Hf3Zr3FeBi2 (P-62m)

The starting structure is a calculated one from the Open Quantum Materials Database.

Method
r2SCAN: meta-GGA DFT (our DFT code), gave the structure
PBEsol: plane-wave DFT (our DFT code), relaxed for itself
PET-OMat-S: machine-learned potential, relaxed for itself
TASK: meta-GGA DFT (VASP), at the r2SCAN geometry

Computing times, on virtual CPUs of a shared AMD EPYC server
Method | k-points | One run
r2SCAN (our DFT code) | 5×5×9 | 2 min on 1 CPU
r2SCAN (VASP) | 5×5×9 | not given
PBEsol (our DFT code) | 5×5×9 | 80 s on 1 CPU
TASK (VASP) | 5×5×9 | not given
r2SCAN (our DFT code, second run) | 5×5×9 | 98 s on 1 CPU
HSE03 (our DFT code) | 5×5×9 | 1.9 min on 8 CPUs
HSE06 (our DFT code) | 5×5×9 | 86 s on 12 CPUs
PET-OMat-S | n/a | under 1 s on 1 CPU
One run is the wall time to compute the 9-atom cell from scratch, at fixed geometry with those k-points, plus any analysis of its bands, orbitals and charges, which differs between methods.

The properties listed below are for a state with no moment on Fe. TASK is a meta-GGA for band gaps, whose exchange depends strongly on the kinetic energy density, with LDA correlation. The density of states is a broadened average over interpolated bands, and can be 20% or more from the value at the Fermi level itself.

Structure
The crystal is hexagonal (P-62m). Its primitive cell in extended XYZ format, in Å:
9
Lattice="7.8628 0 0 -3.9314 6.8094 0 0 0 3.6501" pbc="T T T"
Fe 0 0 1.825
Zr 4.8 0 1.825
Zr 1.532 2.653 1.825
Zr -2.4 4.157 1.825
Hf 1.82 0 0
Hf 3.021 5.233 0
Hf -0.91 1.576 0
Bi 0 4.54 0
Bi 3.931 2.27 0

Stability
At 0 K, PBEsol finds no imaginary vibration at the zone centre.

Properties
Method | Formation energy (eV/atom) | Bulk modulus (GPa) | Density of states within 0.4 eV of E_F (states/eV per atom) | Shear modulus (GPa)
r2SCAN | −0.301 | n/a | 0.85 | n/a
PBEsol | −0.364 | 117 | 0.91 | 63
PET-OMat-S | −0.290 | 101 | n/a | 50
TASK | n/a | n/a | 0.76 | n/a